Relaxed structures: La2O2Te

In La2O2Te, a fraction x of the Te atoms was replaced by S. Every composition used one cell of 10 atoms with 2 of these sites, and the atoms and the lattice relaxed.

La2O2Te (I4/mmm), relaxed in r2SCAN (VASP):
{"group": "I4/mmm", "cell": {"a": 4.128, "c": 13.146}, "sites": [["La", "4e", 0, 0, 0.3408], ["O", "4d", 0, 0.5, 0.25], ["Te", "2a", 0, 0, 0]]}

La4O4TeS (Cmmm), relaxed in PBEsol (VASP):
{"group": "Cmmm", "cell": {"a": 5.67, "b": 12.719, "c": 5.67}, "sites": [["La", "4i", 0, 0.3462, 0], ["La", "4j", 0, 0.1537, 0.5], ["O", "8m", 0.25, 0.25, 0.2498], ["S", "2a", 0, 0, 0], ["Te", "2c", 0, 0.5, 0.5]]}

La2O2S (I4/mmm), relaxed in r2SCAN (VASP):
{"group": "I4/mmm", "cell": {"a": 3.96, "c": 12.556}, "sites": [["La", "4e", 0, 0, 0.351], ["O", "4d", 0, 0.5, 0.25], ["S", "2a", 0, 0, 0]]}

La2O2S (I4/mmm), relaxed in PBEsol (VASP):
{"group": "I4/mmm", "cell": {"a": 3.917, "c": 12.401}, "sites": [["La", "4e", 0, 0, 0.3521], ["O", "4d", 0, 0.5, 0.25], ["S", "2a", 0, 0, 0]]}
